Relaxed structures: GaB3N2As2

Hydrostatic pressure was applied to GaB3N2As2. The atoms and the lattice relaxed at each pressure.

GaB3N2As2 (Pmm2), at 2 GPa, relaxed in rVV10:
{"group": "Pmm2", "cell": {"a": 3.174, "b": 6.368, "c": 5.516}, "sites": [["As", "1a", 0, 0, 0.7266], ["As", "1b", 0, 0.5, 0.2389], ["B", "1b", 0, 0.5, 0.6287], ["B", "1c", 0.5, 0, 0.5402], ["B", "1d", 0.5, 0.5, 0.0215], ["Ga", "1a", 0, 0, 0.1305], ["N", "1c", 0.5, 0, 0.2909], ["N", "1d", 0.5, 0.5, 0.7559]]}

GaB3N2As2 (Pmm2), at 4 GPa, relaxed in rVV10:
{"group": "Pmm2", "cell": {"a": 3.171, "b": 6.152, "c": 5.502}, "sites": [["As", "1a", 0, 0, 0.7239], ["As", "1b", 0, 0.5, 0.2409], ["B", "1b", 0, 0.5, 0.6318], ["B", "1c", 0.5, 0, 0.5376], ["B", "1d", 0.5, 0.5, 0.0235], ["Ga", "1a", 0, 0, 0.1284], ["N", "1c", 0.5, 0, 0.2887], ["N", "1d", 0.5, 0.5, 0.7586]]}

GaB3N2As2 (Pmm2), at 6 GPa, relaxed in rVV10:
{"group": "Pmm2", "cell": {"a": 3.168, "b": 5.988, "c": 5.488}, "sites": [["As", "1a", 0, 0, 0.7219], ["As", "1b", 0, 0.5, 0.2424], ["B", "1b", 0, 0.5, 0.6338], ["B", "1c", 0.5, 0, 0.5358], ["B", "1d", 0.5, 0.5, 0.0249], ["Ga", "1a", 0, 0, 0.1269], ["N", "1c", 0.5, 0, 0.2872], ["N", "1d", 0.5, 0.5, 0.7605]]}
